Relaxed structures: HfNi4As2

In HfNi4As2, a fraction x of the As atoms was replaced by P. Every composition used one cell of 14 atoms with 4 of these sites, and the atoms and the lattice relaxed.

Hf2Ni8As3P (Amm2), relaxed in PBEsol (VASP):
{"group": "Amm2", "cell": {"a": 3.665, "b": 9.82, "c": 9.805}, "sites": [["As", "2b", 0.5, 0, 0.2843], ["As", "4d", 0, 0.216, 0.9999], ["Hf", "2a", 0, 0, 0.5076], ["Hf", "2b", 0.5, 0, 0.9959], ["Ni", "4d", 0, 0.122, 0.7804], ["Ni", "4d", 0, 0.1284, 0.2165], ["Ni", "4e", 0.5, 0.2042, 0.6266], ["Ni", "4e", 0.5, 0.2192, 0.372], ["P", "2b", 0.5, 0, 0.7215]]}

HfNi4AsP (Cmmm), relaxed in PBEsol (VASP):
{"group": "Cmmm", "cell": {"a": 9.763, "b": 9.783, "c": 3.615}, "sites": [["As", "4i", 0, 0.2157, 0], ["Hf", "2b", 0, 0.5, 0], ["Hf", "2d", 0, 0, 0.5], ["Ni", "8p", 0.218, 0.1233, 0], ["Ni", "8q", 0.1277, 0.2947, 0.5], ["P", "4h", 0.2215, 0.5, 0.5]]}

Hf2Ni8AsP3 (Amm2), relaxed in PBEsol (VASP):
{"group": "Amm2", "cell": {"a": 3.571, "b": 9.718, "c": 9.724}, "sites": [["As", "2a", 0, 0, 0.2145], ["Hf", "2a", 0, 0, 0.5029], ["Hf", "2b", 0.5, 0, 0.9923], ["Ni", "4d", 0, 0.2074, 0.8756], ["Ni", "4d", 0, 0.2198, 0.1237], ["Ni", "4e", 0.5, 0.1235, 0.71], ["Ni", "4e", 0.5, 0.1293, 0.2951], ["P", "2a", 0, 0, 0.78], ["P", "4e", 0.5, 0.2202, 0.5008]]}
